Relaxed structures: Ag3Au3O4

In Ag3Au3O4, every Au atom was replaced by Mn, Fe, Co or Ni. Each began in the structure of Ag3Au3O4, and the atoms and the lattice relaxed within its symmetry.

Mn3Ag3O4 (R-3m), spin-polarized, not the ground state, unstable to distortion according to a learned potential, relaxed in PBEsol:
{"group": "R-3m", "cell": {"a": 6.169, "c": 14.136}, "sites": [["Ag", "9d", 0, 0.5, 0.5], ["Mn", "9e", 0, 0.5, 0], ["O", "6c", 0, 0, 0.0949], ["O", "6c", 0, 0, 0.3763]]}

Mn3Ag3O4 (R-3m), spin-polarized, not the ground state, unstable to distortion according to a learned potential, relaxed in HSE06:
{"group": "R-3m", "cell": {"a": 6.357, "c": 15.398}, "sites": [["Ag", "9d", 0, 0.5, 0.5], ["Mn", "9e", 0, 0.5, 0], ["O", "6c", 0, 0, 0.1054], ["O", "6c", 0, 0, 0.3633]]}

Fe3Ag3O4 (R-3m), spin-polarized, not the ground state, unstable to distortion according to a learned potential, relaxed in PBEsol:
{"group": "R-3m", "cell": {"a": 5.861, "c": 14.341}, "sites": [["Ag", "9d", 0, 0.5, 0.5], ["Fe", "9e", 0, 0.5, 0], ["O", "6c", 0, 0, 0.0871], ["O", "6c", 0, 0, 0.3848]]}

Fe3Ag3O4 (R-3m), spin-polarized, not the ground state, unstable to distortion according to a learned potential, relaxed in HSE06:
{"group": "R-3m", "cell": {"a": 6.247, "c": 15.142}, "sites": [["Ag", "9d", 0, 0.5, 0.5], ["Fe", "9e", 0, 0.5, 0], ["O", "6c", 0, 0, 0.1029], ["O", "6c", 0, 0, 0.3628]]}

Co3Ag3O4 (R-3m), spin-polarized, not the ground state, unstable to distortion according to a learned potential, relaxed in PBEsol (doubtful):
{"group": "R-3m", "cell": {"a": 5.923, "c": 13.528}, "sites": [["Ag", "9d", 0, 0.5, 0.5], ["Co", "9e", 0, 0.5, 0], ["O", "6c", 0, 0, 0.0897], ["O", "6c", 0, 0, 0.3741]]}

Ni3Ag3O4 (R-3m), spin-polarized, unstable to distortion according to a learned potential, relaxed in PBEsol (doubtful):
{"group": "R-3m", "cell": {"a": 5.928, "c": 13.329}, "sites": [["Ag", "9d", 0, 0.5, 0.5], ["Ni", "9e", 0, 0.5, 0], ["O", "6c", 0, 0, 0.0901], ["O", "6c", 0, 0, 0.3696]]}

Fe3Ag3O4 (R-3m), held on the lattice of Ag3Au3O4, spin-polarized, relaxed in r2SCAN:
{"group": "R-3m", "cell": {"a": 6.556, "c": 13.336}, "sites": [["Ag", "9d", 0, 0.5, 0.5], ["Fe", "9e", 0, 0.5, 0], ["O", "6c", 0, 0, 0.1087], ["O", "6c", 0, 0, 0.3562]]}

Fe3Ag3O4 (R-3m), held on the lattice of Ag3Au3O4, spin-polarized, relaxed in PBEsol:
{"group": "R-3m", "cell": {"a": 6.497, "c": 13.148}, "sites": [["Ag", "9d", 0, 0.5, 0.5], ["Fe", "9e", 0, 0.5, 0], ["O", "6c", 0, 0, 0.1079], ["O", "6c", 0, 0, 0.3573]]}

Fe3Ag3O4 (R-3m), held on the lattice of Ag3Au3O4, spin-polarized, relaxed in HSE06:
{"group": "R-3m", "cell": {"a": 6.586, "c": 13.764}, "sites": [["Ag", "9d", 0, 0.5, 0.5], ["Fe", "9e", 0, 0.5, 0], ["O", "6c", 0, 0, 0.1134], ["O", "6c", 0, 0, 0.353]]}
